Relaxed structures from a DFT study of interstitial As in MgAl2O4 (Fd-3m)

They can include metastable forms and reference structures, such as a clean host or a free molecule. Learned potentials proposed many of the starting structures, and made any amorphous part.

A periodic cell (Al24AsMg12O48, charge -3), relaxed in r2SCAN:
85
Lattice="-8.0847 -4.0424 4.0424 -4.0424 4.0424 8.0847 -4.0424 8.0847 -4.0424" pbc="T T T"
Al -3.981 6.015 -2.001
Al -5.892 8.151 -1.977
O -5.883 6.249 -1.854
O -10.013 3.901 -0.09
Al -8.099 4.008 -0.051
O -4.148 6.089 -0.07
O -5.931 7.954 -0.08
O -6.157 4.101 0.033
O -7.944 5.909 0.008
Al -6.032 6.031 -0.034
O -3.811 1.886 0.055
Al -1.828 2.079 0.078
O -1.322 0.41 0.385
Mg -7.041 0.973 0.933
Mg -11.303 4.961 0.932
Mg -7.047 9.12 0.966
O -7.937 4.091 1.83
O -6.152 5.875 1.844
O -3.829 0.092 1.863
O -10.119 1.864 1.911
Al -6.037 3.978 1.933
Al -10.019 8.001 1.853
O -8.158 -0.138 2.02
Al -3.95 2.025 2.011
O -5.889 2.082 2.011
O -2.078 2.052 2.012
O -9.939 6.022 2.007
Al -8.056 5.982 1.967
O -8.076 7.858 2.025
O -4.17 3.89 2.099
O -12.062 3.846 2.303
Mg -5.055 -1.037 2.967
Mg -9.06 3.025 3.005
Mg -5.047 6.962 2.991
O -8.006 -1.755 3.843
O -9.902 -0.108 3.908
Al -6.055 1.975 3.938
O -4.185 2.05 3.863
O -5.971 3.879 3.859
O -8.078 6.009 3.856
Al -8.002 0.066 3.952
O -6.082 0.097 4.02
O -7.886 1.891 3.961
Al -10.09 5.854 3.97
Al -7.907 8.02 3.999
Al -4.133 3.926 4.093
Al -12.125 3.96 4.114
O -6.086 8.124 4.139
O -10.207 4.045 4.175
O -12.063 5.826 4.176
As -10.147 8.096 4.199
O -7.838 9.988 4.19
Mg -11.108 0.9 5.009
Mg -7.038 4.944 5.085
Mg -11.49 9.592 5.237
O -7.871 0.097 5.76
O -6.008 1.881 5.762
O -12.066 4.104 5.987
O -4.024 4.093 6.03
Al -12.114 6.03 6.047
O -7.797 8.167 6.034
O -8.286 3.836 6.101
Al -10.145 3.899 6.066
O -10.232 5.746 6.086
Al -14.228 7.99 6.086
O -10.324 2.118 6.181
O -14.043 6.101 6.219
O -5.917 6.122 6.203
O -12.33 7.949 6.197
Al -7.749 1.948 6.399
Mg -9.111 7.078 6.9
Mg -8.891 -0.725 7.241
Mg -5.159 2.94 7.254
O -8.665 1.276 7.788
O -7.011 2.865 7.854
Al -10.275 1.84 8.001
O -9.937 3.783 8.039
Al -8.146 4.143 8.028
O -12.224 6.147 7.967
Al -14.101 6.044 8.107
O -12.11 1.808 8.231
O -10.452 -0.15 8.287
O -10.209 1.825 9.949
Al -12.118 1.964 10.115
Al -14.065 4.007 10.104

A periodic cell (Al24AsMg12O48, charge -1), relaxed in r2SCAN:
85
Lattice="-8.0847 -4.0424 4.0424 -4.0424 4.0424 8.0847 -4.0424 8.0847 -4.0424" pbc="T T T"
Al -4.059 6.039 -2.077
O -5.963 6.14 -1.964
O -4.138 6.133 -0.181
O -5.866 7.908 -0.184
Al -2 1.93 -0.147
O -9.978 3.945 -0.07
Al -6.069 6.052 -0.057
O -3.922 1.91 -0.005
Al -8.078 4.053 0.02
O -6.179 4.17 0.122
O -7.989 5.945 0.14
Mg -11.182 5.068 0.946
Mg -7.048 1.024 1.047
O -1.979 1.808 1.652
Mg -6.445 8.429 1.652
O -3.879 0.135 1.787
Al -1.989 -0.028 1.906
O -10.225 1.869 1.865
Al -3.953 2.064 1.864
O -6.215 6.088 1.911
O -7.948 4.144 1.953
Al -6.039 4.065 2.024
O -4.223 4.106 2.003
O -8.23 -0.091 2.095
O -5.896 2.145 2.143
O -12.205 3.877 2.06
Al -8.173 6.013 2.053
O -10.092 6.079 2.174
O -8.345 7.818 2.268
Mg -9.162 3.034 2.994
Mg -4.957 6.945 3.128
Mg -4.957 -0.774 3.171
O -3.266 2.568 3.447
O -10.058 -0.147 3.85
O -8.234 -1.933 3.852
O -5.896 3.938 3.93
Al -12.128 4.011 3.974
Al -3.932 4.128 4.032
O -8.267 6.089 3.988
O -10.1 7.903 3.994
O -6.198 8.173 4.018
Al -8.218 -0.061 4.076
O -8.103 1.892 4.144
Al -6.258 1.975 4.066
Al -10.171 6.016 4.062
Al -8.184 8.035 4.066
O -7.991 9.954 4.126
O -6.427 -0.032 4.238
O -10.27 4.104 4.17
O -12.059 5.917 4.164
As -4.122 1.447 4.604
Mg -11.083 1.034 4.982
Mg -7.09 4.996 5.049
Mg -11.19 9.116 5.021
O -7.984 8.159 5.912
O -8.204 0.037 5.998
O -12.135 4.13 5.959
O -3.845 4.23 5.961
O -10.26 5.913 5.973
Al -6.073 8.058 6.003
Al -6.27 -0.091 6.126
O -6.425 1.794 6.071
Al -8.22 1.959 6.106
O -8.259 3.907 6.125
Al -10.152 4.024 6.076
Al -12.116 6.094 6.089
O -5.94 6.172 6.061
Al -14.086 8.149 6.103
O -10.075 2.149 6.202
O -13.934 6.207 6.24
O -12.18 7.995 6.234
Mg -4.981 2.882 6.828
Mg -9.136 7.088 7.045
Mg -9.351 -1.133 7.161
O -8.222 2.19 7.984
O -10.011 3.975 7.966
Al -8.05 4.036 8.006
O -6.15 4.067 8.002
O -12.205 6.188 8.032
Al -14.148 6.088 8.081
Al -10.044 2.1 8.192
O -10.019 0.297 8.319
O -11.921 1.932 8.251
O -10.148 2.046 10.1
Al -12.049 2.058 10.122

A periodic cell (Al24AsMg12O48, charge +1), relaxed in r2SCAN:
85
Lattice="-8.0847 -4.0424 4.0424 -4.0424 4.0424 8.0847 -4.0424 8.0847 -4.0424" pbc="T T T"
Al -4.01 6.084 -2.031
O -6.03 6.192 -1.918
O -9.985 3.919 -0.142
O -4.133 6.178 -0.139
O -5.886 7.99 -0.123
Al -2.018 2.061 0.018
Al -8.063 3.994 0.032
Al -5.998 6.058 0.028
O -3.929 1.956 0.122
O -6.147 4.132 0.119
O -7.871 5.863 0.136
Mg -7.059 1.014 1.048
Mg -11.074 5.091 0.967
Mg -7.129 9.076 0.965
O -3.84 0.177 1.846
O -10.2 1.933 1.905
O -2.124 1.961 1.924
O -7.966 4.137 1.921
O -6.15 5.962 1.917
Al -10.093 0.032 2.039
Al -1.951 0.066 2.011
Al -4.03 2.113 2.034
Al -6.065 4.056 2.025
Mg -4.443 -1.967 2.096
O -12.204 3.944 2.101
O -4.179 3.984 2.128
Al -8.043 6.051 2.073
O -9.955 6.193 2.106
Al -10.124 8.124 2.129
O -8.2 -0.068 2.175
O -5.955 2.141 2.185
O -8.155 7.976 2.231
Mg -9.1 3.047 3.039
Mg -5.073 7.118 3.019
As -4.802 -0.381 3.634
O -5.999 3.999 3.941
O -9.914 7.887 3.933
O -8.201 -1.857 3.964
O -10.018 -0.067 3.959
O -4.19 2.255 3.962
Al -12.103 4.057 4.035
Al -4.09 4.103 4.047
Al -10.068 6.023 4.04
O -8.165 6.133 3.96
Al -8.164 0.051 4.092
Al -6.127 2.17 4.123
O -11.985 5.972 4.15
Al -8.025 8.06 4.071
O -8.029 1.982 4.229
O -10.208 4.153 4.165
O -6.151 8.215 4.176
O -7.977 9.996 4.167
O -6.346 0.293 4.324
Mg -10.91 8.987 4.936
Mg -11.125 1.046 5.075
Mg -7.066 5.073 5.12
O -12.005 4.16 5.947
O -4.003 4.164 5.959
O -10.21 5.971 5.958
Al -12.121 6.061 6.043
O -7.974 8.216 5.96
O -8.002 0.156 6.058
Al -8.107 2.041 6.125
O -6.207 1.966 6.071
Al -10.112 4.063 6.087
O -14.031 6.17 6.139
O -12.229 8.099 6.138
O -10 2.15 6.213
O -8.198 3.94 6.223
O -5.958 6.22 6.205
Mg -9.11 -1.006 7.114
Mg -5.038 3.067 7.122
Mg -9.079 7.084 7.075
O -12.215 6.179 7.942
O -9.996 3.942 7.994
Al -10.214 2.022 8.056
O -8.199 2.134 8.134
Al -8.08 4.114 8.069
Al -14.142 6.067 8.077
O -10.276 0.103 8.159
O -12.085 1.945 8.182
O -6.157 4.203 8.195
O -10.321 1.811 9.902
Al -10.212 -0.055 10.068
Al -12.139 2.055 10.131

A periodic cell (Al24AsMg12O48, charge +3), relaxed in r2SCAN:
85
Lattice="-8.0847 -4.0424 4.0424 -4.0424 4.0424 8.0847 -4.0424 8.0847 -4.0424" pbc="T T T"
Al -4.059 6.074 -2.029
O -5.916 6.202 -1.881
O -9.946 4.02 -0.074
Al -7.95 4.119 -0.097
O -3.996 6.233 -0.106
O -5.91 8.009 -0.081
Al -2.054 2.098 0.001
Al -6 6.108 0.013
O -3.916 1.92 0.12
O -6.104 4.199 0.147
O -7.892 6.018 0.117
Mg -11.893 4.441 0.253
Mg -7.084 1.054 1.026
Mg -7.032 9.164 1.01
O -3.913 0.102 1.898
O -10.206 1.919 1.893
O -2.152 1.939 1.919
O -7.998 4.286 1.886
O -6.081 5.987 1.923
As -9.847 4.313 2.009
Al -7.905 6.253 2.024
O -8.214 -0.084 2.104
Al -2.046 0.038 2.055
Al -4.057 2.005 2.055
O -5.964 2.149 2.138
O -12.243 3.98 2.138
Al -6.04 4.043 2.073
O -8.176 8.069 2.125
O -4.192 3.885 2.203
O -9.878 6.148 2.151
Mg -5.046 -1.017 3.035
Mg -4.992 7.128 3.056
Mg -9.76 2.283 3.773
O -8.251 -1.843 3.908
O -10.028 0.046 3.923
O -8.149 6.262 3.926
O -9.97 8.046 3.898
Al -8.041 -0.012 4.04
Al -6.099 2.019 4.014
O -4.175 2.135 3.975
O -5.965 3.941 3.968
Al -8.066 8.161 4.025
O -6.162 0.093 4.138
O -7.967 1.892 4.15
Al -4.06 4.033 4.079
Al -12.144 4.139 4.077
O -10.16 4.221 4.149
Al -10.049 6.201 4.144
O -6.168 8.257 4.112
O -7.943 10.177 4.14
O -11.952 6.015 4.168
Mg -7.099 5.072 5.043
Mg -11.091 9.165 5.033
Mg -11.245 0.922 5.202
O -7.967 0.096 5.948
O -6.221 1.874 5.9
O -7.981 8.256 5.913
Al -6.074 0.024 6.018
O -9.993 2.17 6.045
O -11.973 4.214 5.958
O -10.172 6.01 5.983
Al -6.063 8.082 6.018
Al -8.071 2.013 6.063
Al -10.073 4.111 6.13
O -3.911 4.188 6.092
Al -12.089 6.12 6.069
O -8.179 3.951 6.197
O -5.989 6.221 6.17
O -13.997 6.252 6.181
O -12.198 8.042 6.154
Mg -5.168 2.939 6.93
Mg -9.071 -1.013 7.059
Mg -9.038 7.115 7.091
O -8.203 2.149 7.949
O -10.009 3.939 7.981
O -12.197 6.262 7.969
Al -10.106 2.042 8.09
Al -8.08 4.059 8.087
Al -14.078 6.065 8.055
O -10.228 0.122 8.178
O -12.016 1.899 8.197
O -6.037 4.171 8.2
Al -10.052 0.055 10.038
O -10.21 1.929 9.983
Al -12.135 2.093 10.079

A periodic cell (Al24AsMg12O48, charge +5), relaxed in r2SCAN:
85
Lattice="-8.0847 -4.0424 4.0424 -4.0424 4.0424 8.0847 -4.0424 8.0847 -4.0424" pbc="T T T"
Al -4.021 6.032 -1.897
Al -6.049 8.068 -1.877
O -5.933 6.154 -1.817
Al -2.08 2.036 0.049
Al -8.027 4.029 0.048
O -10.042 4.23 -0.014
O -4.095 6.154 -0.02
O -5.934 7.96 -0.008
O -3.895 1.896 0.121
O -6.185 4.194 0.145
As -10.017 6.06 0.124
Al -5.948 6.089 0.05
O -8.223 5.966 0.166
Mg -11.962 4.214 0.465
Mg -7.209 1.119 0.902
Mg -7.092 9.07 1.05
O -3.808 0.129 1.89
O -10.187 1.873 1.932
O -2.068 1.928 1.928
O -7.933 4.154 1.946
O -6.191 5.985 1.914
O -10.003 6.176 1.923
Al -3.948 2.048 2.048
Al -6.038 4.09 2.037
Al -10.098 -0.014 2.057
O -4.149 3.926 2.144
Al -8.024 6.067 2.137
Al -10.109 8.107 2.125
Mg -5.613 -0.187 2.207
O -8.061 -0.136 2.17
O -5.91 1.963 2.168
O -8.217 7.985 2.215
O -12.235 3.893 2.265
Mg -9.122 3.073 3.043
Mg -5.019 7.043 3.053
O -5.92 3.994 3.943
O -7.883 -1.953 3.998
O -9.925 -0.156 3.959
Al -6.046 2.167 4.034
O -4.142 2.159 3.97
O -8.256 6.154 3.969
O -10.03 7.944 3.972
O -6.11 -0.19 4.132
Al -8.108 0.061 4.076
O -7.911 1.902 4.114
Al -12.089 4.048 4.118
Al -3.994 4.051 4.052
Al -8.113 8.057 4.105
O -10.19 4.184 4.222
O -11.998 5.962 4.235
Al -10.127 6.051 4.208
O -6.186 8.128 4.192
O -7.952 10.141 4.205
Mg -11.061 0.984 5.088
Mg -7.073 5.091 5.097
Mg -11.123 9.112 5.149
O -6.173 1.836 5.847
O -7.947 0.119 5.938
Al -8.07 2.027 6.05
Al -14.104 8.036 6.037
O -7.963 8.192 5.978
Al -10.078 4.066 6.104
O -11.983 4.172 6.059
O -3.88 4.173 6.056
O -10.219 5.959 6.089
Al -12.143 6.069 6.106
O -9.956 2.161 6.165
O -8.151 3.935 6.224
O -5.876 6.165 6.25
O -12.26 7.984 6.248
O -14.088 6.2 6.263
Mg -5.116 2.9 6.915
Mg -9.015 -1.027 7.097
Mg -9.072 7.102 7.135
Al -10.033 1.998 7.974
O -8.134 2.125 7.975
O -12.36 6.26 8.011
Al -7.967 4.026 8.087
Al -14.165 5.915 8.121
O -10.158 0.153 8.243
O -11.913 1.914 8.25
O -9.943 3.887 8.184
O -5.951 4.17 8.204
Al -12.134 2.021 10.078
O -10.148 1.943 10.333

A periodic cell (Al24AsMg12O48, charge -2, atomic moments summing to 0.6 μB), relaxed in r2SCAN:
85
Lattice="-8.0847 -4.0424 4.0424 -4.0424 4.0424 8.0847 -4.0424 8.0847 -4.0424" pbc="T T T"
Al -3.995 6.009 -2.007
Al -5.896 8.154 -1.978
O -5.884 6.247 -1.852
O -10.029 3.882 -0.086
O -4.139 6.084 -0.079
O -5.908 7.975 -0.077
Al -8.101 4.004 -0.045
O -6.162 4.109 0.044
O -7.953 5.922 0.015
Al -6.025 6.038 -0.028
O -3.813 1.891 0.068
Al -1.832 2.075 0.072
O -1.344 0.404 0.379
Mg -7.037 0.962 0.932
Mg -11.286 4.981 0.946
Mg -7.055 9.124 0.967
O -7.951 4.1 1.841
O -3.829 0.081 1.865
O -10.156 1.846 1.895
Al -6.041 3.983 1.94
O -6.161 5.889 1.851
O -8.16 -0.133 2.029
Al -3.96 2.024 2.018
O -2.084 2.046 2.013
O -5.902 2.086 2.016
Al -8.059 5.983 1.957
O -4.172 3.895 2.103
O -9.936 6.061 2.054
O -8.091 7.872 2.062
O -12.059 3.847 2.291
Mg -5.069 -1.022 2.971
Mg -9.069 2.995 2.993
Mg -5.014 6.965 2.974
O -8.008 -1.762 3.842
O -9.919 -0.111 3.902
Al -6.067 1.983 3.941
O -4.196 2.05 3.867
O -5.979 3.884 3.859
O -8.077 6.043 3.874
Al -8.008 0.058 3.957
O -6.089 0.106 4.022
O -7.907 1.889 4.008
Al -10.023 5.846 4.016
Al -7.854 7.965 3.979
Al -4.141 3.93 4.095
Al -12.099 3.974 4.097
O -6.06 8.116 4.128
O -10.188 4.045 4.168
O -11.989 5.894 4.166
As -10.192 8.142 4.226
O -7.896 9.91 4.157
Mg -11.103 0.907 5.019
Mg -7.024 4.95 5.088
Mg -11.544 9.655 5.28
O -7.855 0.057 5.776
O -6.021 1.874 5.768
Al -5.976 -0.06 5.879
O -12.037 4.115 5.966
O -4.026 4.098 6.029
O -7.843 8.129 5.963
Al -10.124 3.901 6.065
O -8.275 3.866 6.098
O -10.202 5.765 6.059
Al -12.101 6.041 6.052
Al -14.23 7.985 6.085
O -10.246 2.106 6.173
O -14.034 6.094 6.213
O -5.915 6.127 6.199
O -12.323 7.952 6.203
Al -7.797 1.952 6.363
Mg -9.094 7.059 6.965
Mg -8.964 -0.759 7.196
Mg -5.18 2.959 7.236
O -8.639 1.207 7.788
O -7.038 2.848 7.845
Al -10.25 1.817 8.003
O -9.929 3.777 8.029
Al -8.139 4.151 8.023
O -12.22 6.143 7.966
Al -14.11 6.028 8.093
O -12.091 1.813 8.223
O -10.462 -0.157 8.289
O -10.188 1.822 9.945
Al -12.111 1.967 10.11
Al -14.07 3.994 10.098

A periodic cell (Al24AsMg12O48, atomic moments summing to 0.6 μB), relaxed in r2SCAN:
85
Lattice="-8.0847 -4.0424 4.0424 -4.0424 4.0424 8.0847 -4.0424 8.0847 -4.0424" pbc="T T T"
Al -4.065 6.043 -2.071
O -5.974 6.148 -1.962
O -4.153 6.143 -0.174
O -5.901 7.92 -0.171
Al -2.008 1.957 -0.134
O -9.989 3.945 -0.081
Al -6.074 6.049 -0.059
O -3.934 1.92 -0.002
Al -8.083 4.047 0.016
O -6.179 4.168 0.124
O -7.991 5.947 0.139
Mg -7.049 1.034 1.044
Mg -11.178 5.06 0.961
O -2.006 1.842 1.668
Mg -6.392 8.397 1.698
Al -3.956 2.097 1.844
Al -2.006 -0.013 1.935
O -3.909 0.162 1.855
O -10.229 1.874 1.866
O -6.21 6.083 1.918
O -7.946 4.139 1.952
Al -6.039 4.069 2.018
O -4.2 4.097 2.018
O -8.22 -0.099 2.093
O -12.227 3.887 2.067
Al -8.172 6.005 2.054
O -5.88 2.144 2.157
O -10.084 6.086 2.168
O -8.332 7.824 2.251
Mg -9.161 3.032 2.998
Mg -5.014 -0.903 3.098
Mg -4.951 6.944 3.142
O -3.287 2.532 3.484
O -8.225 -1.944 3.852
O -10.042 -0.142 3.853
O -5.88 3.916 3.932
Al -12.137 4.017 3.976
Al -3.923 4.158 3.983
O -8.262 6.094 3.98
O -10.091 7.909 3.982
O -6.203 8.177 4.009
Al -8.189 -0.058 4.057
O -8.079 1.893 4.142
Al -6.248 1.988 4.054
Al -10.171 6.016 4.06
Al -8.182 8.033 4.069
O -7.997 9.958 4.121
O -6.363 -0.011 4.208
O -10.274 4.103 4.17
O -12.062 5.92 4.161
As -4.065 1.431 4.635
Mg -11.077 1.047 4.97
Mg -7.088 4.995 5.042
Mg -11.183 9.104 5.024
O -3.878 4.156 5.92
O -7.982 8.164 5.913
O -8.15 0.051 5.983
O -6.362 1.825 6.045
O -12.157 4.132 5.955
O -10.264 5.911 5.97
Al -6.07 8.064 6.005
Al -6.244 -0.091 6.122
Al -8.192 1.974 6.101
O -8.248 3.91 6.135
Al -10.147 4.026 6.07
Al -12.12 6.094 6.085
O -5.939 6.165 6.067
Al -14.102 8.124 6.083
O -10.061 2.149 6.199
O -13.956 6.205 6.231
O -12.196 7.992 6.224
Mg -5.041 2.954 6.955
Mg -9.142 7.091 7.033
Mg -9.315 -1.119 7.143
O -8.21 2.192 7.99
O -10.011 3.968 7.972
Al -8.075 4.051 8.028
O -12.216 6.186 8.024
O -6.185 4.094 8.059
Al -14.153 6.095 8.085
Al -10.044 2.089 8.168
O -10.043 0.283 8.28
O -11.924 1.93 8.251
Al -12.075 2.032 10.113
O -10.182 1.989 10.078

A periodic cell (Al24AsMg12O48, charge +2, atomic moments summing to 0.7 μB), relaxed in r2SCAN:
85
Lattice="-8.0847 -4.0424 4.0424 -4.0424 4.0424 8.0847 -4.0424 8.0847 -4.0424" pbc="T T T"
Al -4.018 6.08 -2.036
O -6.065 6.195 -1.915
O -9.977 3.93 -0.119
O -4.146 6.182 -0.14
O -5.927 7.99 -0.123
Al -2.031 2.057 0.013
Al -8.067 3.983 0.036
Al -5.995 6.053 0.029
O -3.946 1.945 0.128
O -6.158 4.15 0.123
O -7.921 5.89 0.105
Mg -7.06 1.012 1.046
Mg -11.094 5.08 0.978
Mg -7.033 9.147 1.035
O -3.911 0.132 1.869
O -10.211 1.928 1.901
O -2.153 1.942 1.932
O -7.968 4.146 1.919
O -6.167 5.972 1.909
Al -10.108 0.025 2.033
Al -1.956 0.059 2.004
Al -4.043 2.128 2.014
Al -6.066 4.067 2.032
Mg -4.352 -1.96 2.101
O -12.225 3.938 2.105
O -4.173 3.987 2.15
Al -8.058 6.033 2.084
O -9.964 6.183 2.102
Al -10.152 8.101 2.116
O -8.21 -0.069 2.173
O -5.955 2.152 2.184
O -8.174 7.972 2.152
Mg -9.106 3.04 3.033
Mg -5.059 7.101 3.033
As -4.679 -0.299 3.713
O -8.164 6.147 3.945
O -9.909 7.885 3.906
O -8.214 -1.863 3.969
O -10.033 -0.075 3.957
O -4.189 2.202 3.963
O -5.981 3.997 3.952
Al -12.11 4.057 4.035
Al -10.073 6.018 4.036
Al -8.178 0.04 4.077
Al -6.145 2.174 4.108
Al -4.075 4.104 4.066
O -11.996 5.973 4.15
Al -8.032 8.066 4.051
O -8.018 1.956 4.206
O -10.213 4.15 4.161
O -6.163 8.216 4.157
O -7.986 9.996 4.15
O -6.303 0.23 4.256
Mg -10.902 8.972 4.922
Mg -11.129 1.051 5.072
Mg -7.073 5.079 5.11
O -12.015 4.159 5.944
O -10.208 5.968 5.949
O -7.989 8.218 5.947
O -7.998 0.138 6.024
O -6.205 1.938 6.033
O -3.97 4.175 5.976
Al -8.111 2.032 6.108
Al -10.117 4.053 6.08
Al -12.107 6.068 6.053
O -9.996 2.14 6.215
O -8.197 3.928 6.208
O -14.001 6.203 6.169
O -5.965 6.213 6.204
O -12.211 8.108 6.152
Mg -9.123 -1 7.108
Mg -5.056 3.068 7.106
Mg -9.089 7.088 7.075
O -9.994 3.942 7.988
O -12.205 6.178 7.954
Al -10.191 2.034 8.074
O -8.192 2.128 8.124
Al -8.094 4.106 8.05
Al -14.136 6.073 8.088
O -10.26 0.117 8.201
O -12.056 1.949 8.213
O -6.184 4.192 8.204
O -10.266 1.886 9.977
Al -10.18 -0.022 10.106
Al -12.137 2.064 10.141

A periodic cell (Al24AsMg12O48, charge +2, atomic moments summing to 0.7 μB), relaxed in r2SCAN:
85
Lattice="-8.0847 -4.0424 4.0424 -4.0424 4.0424 8.0847 -4.0424 8.0847 -4.0424" pbc="T T T"
Al -4.034 6.022 -2.042
Al -5.995 8.101 -2.022
O -6.071 6.122 -1.937
Mg -8.143 6.101 -1.728
O -9.985 3.882 -0.129
O -4.157 6.132 -0.146
O -5.93 7.937 -0.131
Al -2.046 2.012 0.021
O -3.949 1.901 0.141
Al -8.063 3.97 0.057
O -6.145 4.102 0.137
O -7.917 5.868 0.135
Al -6.014 6.018 0.056
Mg -7.116 1.026 0.993
Mg -11.101 5.025 0.975
Mg -7.073 9.042 0.982
O -3.865 0.096 1.899
O -10.218 1.879 1.9
O -2.133 1.906 1.93
O -7.961 4.097 1.93
O -6.149 5.926 1.926
Al -4.023 2.078 2.04
Al -6.062 4.045 2.048
Al -8.076 6.023 2.001
O -12.231 3.883 2.101
O -9.983 6.115 2.105
O -8.176 7.929 2.102
Al -10.081 8.018 2.061
O -8.252 -0.119 2.171
O -5.962 2.147 2.183
O -4.153 3.939 2.173
As -5.752 -0.35 2.669
Mg -9.108 2.997 3.029
Mg -5.05 7.054 3.04
O -8.16 6.105 3.905
O -9.9 7.84 3.876
O -8.211 -1.895 3.954
O -10.059 -0.12 3.964
O -4.189 2.108 3.957
Al -12.116 4.004 4.036
O -5.957 3.951 3.977
Al -10.063 5.971 4.016
Al -8.031 8.014 4.011
Al -8.23 0.018 4.134
Al -6.112 2.129 4.14
Al -4.055 4.03 4.071
O -7.982 9.944 4.144
O -8.012 1.916 4.21
O -10.214 4.098 4.16
O -11.991 5.923 4.151
O -6.16 8.167 4.155
O -6.289 0.175 4.284
Mg -10.956 8.908 4.847
Mg -11.148 1.017 5.078
Mg -7.098 5.037 5.083
O -12.009 4.108 5.947
O -10.203 5.922 5.942
O -7.994 8.165 5.933
O -7.994 0.102 6.033
O -6.197 1.889 6.032
O -3.953 4.13 5.98
Al -12.107 6.017 6.043
Al -8.095 1.996 6.113
Al -10.112 4.013 6.068
O -14.015 6.139 6.143
Al -14.189 7.99 6.068
O -12.21 8.067 6.149
Al -6.103 8.068 6.074
O -9.988 2.093 6.211
O -8.191 3.888 6.208
O -5.995 6.159 6.205
Mg -9.109 -1.05 7.115
Mg -5.048 3.015 7.107
Mg -9.094 7.047 7.073
O -12.23 6.157 7.93
O -9.999 3.906 7.977
Al -10.158 1.98 8.058
O -8.201 2.107 8.135
Al -8.075 4.065 8.055
Al -14.149 6.025 8.076
O -10.237 0.081 8.215
O -12.034 1.9 8.231
O -6.171 4.151 8.204
O -10.231 1.824 9.996
Al -12.218 1.979 10.124

A periodic cell (Al24AsMg12O48, charge +1), relaxed in r2SCAN:
85
Lattice="-8.0847 -4.0424 4.0424 -4.0424 4.0424 8.0847 -4.0424 8.0847 -4.0424" pbc="T T T"
Al -4.109 6.125 -2.162
O -6.011 6.226 -1.959
O -4.323 6.343 -0.247
Al -2.008 2 -0.059
O -10.032 3.929 -0.147
Al -6.218 6.128 -0.054
O -5.997 8.064 -0.131
Al -8.16 4.054 -0.008
O -3.922 1.901 0.123
O -6.32 4.172 0.094
O -8.07 5.986 0.099
As -3.649 4.795 0.413
Mg -7.101 1.048 0.975
Mg -11.107 5.065 0.976
Mg -7.126 9.115 1.024
O -3.92 0.151 1.939
O -10.275 1.911 1.886
O -2.141 2.073 1.904
O -8.066 4.164 1.919
O -6.22 5.957 1.865
Al -2.029 0.052 2.022
Al -4.108 2.002 2.031
Al -6.185 4.033 2.026
Al -8.144 6.07 2.009
O -8.181 -0.106 2.07
O -6.016 2.125 2.142
O -12.263 4.012 2.105
O -10.054 6.183 2.146
O -8.239 7.976 2.104
O -4.264 3.872 2.213
Mg -5.094 -0.972 3.002
Mg -5.046 7.036 2.985
Mg -9.149 2.992 3.053
O -9.902 -0.181 3.839
O -8.17 -1.918 3.883
O -4.205 2.136 3.948
O -6.018 3.938 3.947
O -8.207 6.188 3.898
O -10.029 7.975 3.917
Al -8.049 -0.003 3.969
Al -6.101 2.03 4.047
Al -8.103 8.096 3.977
Al -4.115 4.049 4.071
Al -12.111 4.082 4.07
Al -10.067 6.059 4.082
O -6.174 8.206 4.075
O -7.994 10.028 4.07
O -6.208 0.107 4.17
O -7.991 1.901 4.172
O -10.2 4.146 4.182
O -11.931 5.909 4.247
Mg -7.113 5.092 5.03
Mg -11.124 9.085 5.054
O -7.997 8.212 5.818
O -3.921 4.147 5.917
O -8.107 0.103 5.978
Mg -10.15 0.39 5.988
O -6.196 1.897 5.965
O -11.998 4.148 5.98
O -10.175 5.969 6.003
Al -6.063 8.074 5.958
Al -6.102 -0.01 6.075
Al -8.034 2.122 6.1
Al -10.084 4.064 6.092
Al -12.096 6.057 6.111
O -14.034 6.184 6.124
O -5.945 6.165 6.117
O -12.265 7.973 6.149
O -8.146 3.989 6.205
O -9.877 2.233 6.293
Mg -5.085 3.072 7.041
Mg -9.07 7.159 7.108
Mg -8.966 -1.217 7.22
O -8.146 2.185 8.027
O -9.971 3.985 8.026
Al -14.171 6.067 8.038
O -12.282 6.189 7.972
O -10.2 0.109 8.053
Al -10.077 2.114 8.133
Al -8.072 4.077 8.103
O -12.006 1.905 8.181
O -6.148 4.194 8.215
O -10.208 1.894 9.973
Al -10.106 -0.009 10.076
Al -12.125 2.028 10.072
